Relaxed structures: W2GaC

Biaxial strain was applied to W2GaC in the (0001) plane. Positive strain is tensile. Indices refer to the conventional cell of the ordered crystal (R3m). The atoms and the rest of the lattice relaxed, so that the only stress is the imposed one.

W2GaC (R3m), relaxed in rMS-RPBEl (VASP):
{"group": "R3m", "cell": {"a": 2.995, "c": 20.251}, "sites": [["C", "3a", 0, 0, 0.3907], ["Ga", "3a", 0, 0, 0.5571], ["W", "3a", 0, 0, 0.7849], ["W", "3a", 0, 0, 0.9959]]}

W2GaC (R3m), -1.2% biaxial strain in the (0001) plane, relaxed in r2SCAN (our DFT code):
{"group": "R3m", "cell": {"a": 2.959, "c": 20.577}, "sites": [["C", "3a", 0, 0, 0.3905], ["Ga", "3a", 0, 0, 0.5574], ["W", "3a", 0, 0, 0.7862], ["W", "3a", 0, 0, 0.9944]]}

W2GaC (R3m), -1.2% biaxial strain in the (0001) plane, relaxed in PBEsol (our DFT code):
{"group": "R3m", "cell": {"a": 2.952, "c": 20.404}, "sites": [["C", "3a", 0, 0, 0.3906], ["Ga", "3a", 0, 0, 0.5573], ["W", "3a", 0, 0, 0.7856], ["W", "3a", 0, 0, 0.995]]}

W2GaC (R3m), -1.2% biaxial strain in the (0001) plane, relaxed in rMS-RPBEl (VASP):
{"group": "R3m", "cell": {"a": 2.959, "c": 20.564}, "sites": [["C", "3a", 0, 0, 0.3907], ["Ga", "3a", 0, 0, 0.557], ["W", "3a", 0, 0, 0.7858], ["W", "3a", 0, 0, 0.995]]}

W2GaC (R3m), -1.2% biaxial strain in the (0001) plane, relaxed in HSE06 (our DFT code):
{"group": "R3m", "cell": {"a": 2.971, "c": 20.307}, "sites": [["C", "3a", 0, 0, 0.3904], ["Ga", "3a", 0, 0, 0.5576], ["W", "3a", 0, 0, 0.7842], ["W", "3a", 0, 0, 0.9963]]}

W2GaC (R3m), +1.2% biaxial strain in the (0001) plane, relaxed in r2SCAN (our DFT code):
{"group": "R3m", "cell": {"a": 3.031, "c": 19.936}, "sites": [["C", "3a", 0, 0, 0.3903], ["Ga", "3a", 0, 0, 0.5577], ["W", "3a", 0, 0, 0.7842], ["W", "3a", 0, 0, 0.9962]]}

W2GaC (R3m), +1.2% biaxial strain in the (0001) plane, relaxed in PBEsol (our DFT code):
{"group": "R3m", "cell": {"a": 3.024, "c": 19.831}, "sites": [["C", "3a", 0, 0, 0.6096], ["Ga", "3a", 0, 0, 0.4424], ["W", "3a", 0, 0, 0.0036], ["W", "3a", 0, 0, 0.2159]]}

W2GaC (R3m), +1.2% biaxial strain in the (0001) plane, relaxed in rMS-RPBEl (VASP):
{"group": "R3m", "cell": {"a": 3.031, "c": 19.966}, "sites": [["C", "3a", 0, 0, 0.3905], ["Ga", "3a", 0, 0, 0.5574], ["W", "3a", 0, 0, 0.7841], ["W", "3a", 0, 0, 0.9965]]}

W2GaC (R3m), +1.2% biaxial strain in the (0001) plane, relaxed in HSE06 (our DFT code):
{"group": "R3m", "cell": {"a": 3.043, "c": 19.798}, "sites": [["C", "3a", 0, 0, 0.6097], ["Ga", "3a", 0, 0, 0.4421], ["W", "3a", 0, 0, 0.0028], ["W", "3a", 0, 0, 0.2169]]}

W2GaC (R3m), +2.4% biaxial strain in the (0001) plane, relaxed in r2SCAN (our DFT code):
{"group": "R3m", "cell": {"a": 3.067, "c": 19.678}, "sites": [["C", "3a", 0, 0, 0.3902], ["Ga", "3a", 0, 0, 0.5579], ["W", "3a", 0, 0, 0.7837], ["W", "3a", 0, 0, 0.9967]]}

W2GaC (R3m), +2.4% biaxial strain in the (0001) plane, relaxed in PBEsol (our DFT code):
{"group": "R3m", "cell": {"a": 3.06, "c": 19.578}, "sites": [["C", "3a", 0, 0, 0.3903], ["Ga", "3a", 0, 0, 0.5577], ["W", "3a", 0, 0, 0.7835], ["W", "3a", 0, 0, 0.997]]}

W2GaC (R3m), +2.4% biaxial strain in the (0001) plane, relaxed in rMS-RPBEl (VASP):
{"group": "R3m", "cell": {"a": 3.067, "c": 19.706}, "sites": [["C", "3a", 0, 0, 0.3903], ["Ga", "3a", 0, 0, 0.5577], ["W", "3a", 0, 0, 0.7834], ["W", "3a", 0, 0, 0.9971]]}

W2GaC (R3m), +2.4% biaxial strain in the (0001) plane, relaxed in HSE06 (our DFT code):
{"group": "R3m", "cell": {"a": 3.079, "c": 19.571}, "sites": [["C", "3a", 0, 0, 0.6098], ["Ga", "3a", 0, 0, 0.442], ["W", "3a", 0, 0, 0.0024], ["W", "3a", 0, 0, 0.2174]]}

W2GaC (R3m), +2.4% biaxial strain in the (0001) plane, other dimensions held, relaxed in r2SCAN (our DFT code):
{"group": "R3m", "cell": {"a": 3.067, "c": 20.216}, "sites": [["C", "3a", 0, 0, 0.3902], ["Ga", "3a", 0, 0, 0.5579], ["W", "3a", 0, 0, 0.783], ["W", "3a", 0, 0, 0.9973]]}

W2GaC (R3m), +2.4% biaxial strain in the (0001) plane, other dimensions held, relaxed in PBEsol (our DFT code):
{"group": "R3m", "cell": {"a": 3.06, "c": 20.1}, "sites": [["C", "3a", 0, 0, 0.3904], ["Ga", "3a", 0, 0, 0.5578], ["W", "3a", 0, 0, 0.7828], ["W", "3a", 0, 0, 0.9976]]}

W2GaC (R3m), +2.4% biaxial strain in the (0001) plane, other dimensions held, relaxed in rMS-RPBEl (VASP):
{"group": "R3m", "cell": {"a": 3.067, "c": 20.252}, "sites": [["C", "3a", 0, 0, 0.3906], ["Ga", "3a", 0, 0, 0.5571], ["W", "3a", 0, 0, 0.7829], ["W", "3a", 0, 0, 0.9979]]}

W2GaC (R3m), +2.4% biaxial strain in the (0001) plane, other dimensions held, relaxed in HSE06 (our DFT code):
{"group": "R3m", "cell": {"a": 3.079, "c": 20.041}, "sites": [["C", "3a", 0, 0, 0.6098], ["Ga", "3a", 0, 0, 0.4419], ["W", "3a", 0, 0, 0.0018], ["W", "3a", 0, 0, 0.218]]}
